Relaxed structures: HgZnSeTe

Films of HgZnSeTe with (11-20) faces were cut to different thicknesses. Each has the bulk's composition, and bare surfaces. Indices refer to the conventional cell of the ordered crystal (P3m1). The in-plane lattice was held at the bulk's, and all atoms relaxed.

HgZnSeTe (P3m1), relaxed in r2SCAN (our DFT code):
{"group": "P3m1", "cell": {"a": 4.304, "c": 7.208}, "sites": [["Hg", "1c", "2/3", "1/3", 0.5242], ["Se", "1c", "2/3", "1/3", 0.891], ["Te", "1b", "1/3", "2/3", 0.351], ["Zn", "1b", "1/3", "2/3", 0.9838]]}

HgZnSeTe (P3m1), relaxed in LDA (SIESTA):
{"group": "P3m1", "cell": {"a": 4.265, "c": 7.093}, "sites": [["Hg", "1c", "2/3", "1/3", 0.5233], ["Se", "1c", "2/3", "1/3", 0.8916], ["Te", "1b", "1/3", "2/3", 0.3529], ["Zn", "1b", "1/3", "2/3", 0.9822]]}

The (11-20) surface of HgZnSeTe (P3m1), 4.3 Å film, relaxed in r2SCAN (our DFT code):
8
Lattice="7.208 0 0 0 7.4547 0 0 0 15.1372" pbc="T T F"
Te 4.757 1.128 6.03
Se 0.932 6.326 6.621
Zn 7.08 0.95 7.172
Hg 3.449 6.505 7.364
Hg 3.449 2.778 7.773
Zn 7.08 4.677 7.965
Se 0.932 2.599 8.516
Te 4.757 4.855 9.107

The (11-20) surface of HgZnSeTe (P3m1), 4.3 Å film, relaxed in PBEsol (our DFT code):
8
Lattice="7.1395 0 0 0 7.4028 0 0 0 15.1372" pbc="T T F"
Te 4.71 1.112 6.043
Se 0.926 6.289 6.594
Zn 7.017 0.953 7.186
Hg 3.411 6.451 7.36
Hg 3.411 2.75 7.777
Zn 7.017 4.655 7.951
Se 0.926 2.588 8.543
Te 4.71 4.813 9.094

The (11-20) surface of HgZnSeTe (P3m1), 4.3 Å film, relaxed in LDA (SIESTA):
8
Lattice="7.0941 0 0 0 7.388 0 0 0 15.1372" pbc="T T F"
Te 4.67 1.15 6.026
Se 0.924 6.234 6.556
Zn 6.972 0.917 7.184
Hg 3.395 6.475 7.349
Hg 3.395 2.781 7.789
Zn 6.972 4.611 7.953
Se 0.924 2.54 8.581
Te 4.67 4.844 9.111

The (11-20) surface of HgZnSeTe (P3m1), 6.4 Å film, relaxed in r2SCAN (our DFT code):
12
Lattice="7.208 0 0 0 7.4547 0 0 0 17.2743" pbc="T T F"
Te 4.732 1.431 6.118
Se 0.811 6.141 6.552
Hg 3.334 6.643 6.839
Zn 7.071 0.832 7.072
Hg 3.749 2.263 8.637
Se 0.905 2.425 8.637
Zn 0.197 4.993 8.637
Te 4.7 4.953 8.637
Zn 7.071 0.832 10.202
Hg 3.334 6.643 10.435
Se 0.811 6.141 10.723
Te 4.732 1.431 11.156

The (11-20) surface of HgZnSeTe (P3m1), 6.4 Å film, relaxed in PBEsol (our DFT code):
12
Lattice="7.1395 0 0 0 7.4028 0 0 0 17.2743" pbc="T T F"
Te 4.68 1.426 6.145
Se 0.81 6.1 6.554
Hg 3.319 6.589 6.877
Zn 7.004 0.829 7.093
Hg 3.663 2.232 8.637
Se 0.901 2.431 8.637
Te 4.66 4.887 8.637
Zn 0.201 4.98 8.637
Zn 7.004 0.829 10.181
Hg 3.319 6.589 10.397
Se 0.81 6.1 10.72
Te 4.68 1.426 11.129

The (11-20) surface of HgZnSeTe (P3m1), 6.4 Å film, relaxed in LDA (SIESTA):
12
Lattice="7.0941 0 0 0 7.388 0 0 0 17.2743" pbc="T T F"
Te 4.635 1.445 6.139
Se 0.793 6.072 6.544
Hg 3.29 6.594 6.917
Zn 6.946 0.82 7.114
Hg 3.676 2.211 8.637
Se 0.931 2.428 8.637
Te 4.632 4.876 8.637
Zn 0.225 4.952 8.637
Zn 6.946 0.82 10.161
Hg 3.29 6.594 10.357
Se 0.793 6.072 10.73
Te 4.635 1.445 11.135

The (11-20) surface of HgZnSeTe (P3m1), 8.5 Å film, relaxed in r2SCAN (our DFT code):
16
Lattice="7.208 0 0 0 7.4547 0 0 0 19.4115" pbc="T T F"
Te 4.748 1.343 5.95
Se 0.815 6.198 6.684
Hg 3.349 6.671 6.981
Zn 6.998 0.866 7.152
Hg 3.594 2.362 8.288
Se 0.871 2.472 8.64
Te 4.679 4.938 8.72
Zn 0.174 4.969 8.685
Zn 0.174 1.241 10.727
Te 4.679 1.21 10.692
Se 0.871 6.199 10.771
Hg 3.594 6.089 11.123
Zn 6.998 4.594 12.259
Hg 3.349 2.944 12.43
Se 0.815 2.471 12.727
Te 4.748 5.071 13.462

The (11-20) surface of HgZnSeTe (P3m1), 8.5 Å film, relaxed in PBEsol (our DFT code):
16
Lattice="7.1395 0 0 0 7.4028 0 0 0 19.4115" pbc="T T F"
Te 4.695 1.337 5.975
Se 0.809 6.154 6.698
Hg 3.325 6.626 7.022
Zn 6.928 0.863 7.177
Hg 3.553 2.332 8.307
Se 0.869 2.468 8.649
Zn 0.176 4.942 8.698
Te 4.635 4.889 8.735
Zn 0.176 1.24 10.714
Te 4.635 1.188 10.676
Se 0.869 6.169 10.763
Hg 3.553 6.033 11.105
Zn 6.928 4.565 12.234
Hg 3.325 2.924 12.389
Se 0.809 2.453 12.713
Te 4.695 5.039 13.436

The (11-20) surface of HgZnSeTe (P3m1), 8.5 Å film, relaxed in LDA (SIESTA):
16
Lattice="7.0941 0 0 0 7.388 0 0 0 19.4115" pbc="T T F"
Te 4.652 1.348 5.959
Se 0.806 6.143 6.7
Hg 3.297 6.674 7.134
Zn 6.852 0.853 7.216
Hg 3.544 2.279 8.316
Se 0.883 2.472 8.657
Te 4.603 4.849 8.746
Zn 0.193 4.935 8.705
Zn 0.193 1.241 10.707
Te 4.603 1.155 10.665
Se 0.883 6.166 10.755
Hg 3.544 5.973 11.095
Zn 6.852 4.547 12.195
Hg 3.297 2.98 12.277
Se 0.806 2.449 12.711
Te 4.652 5.042 13.453
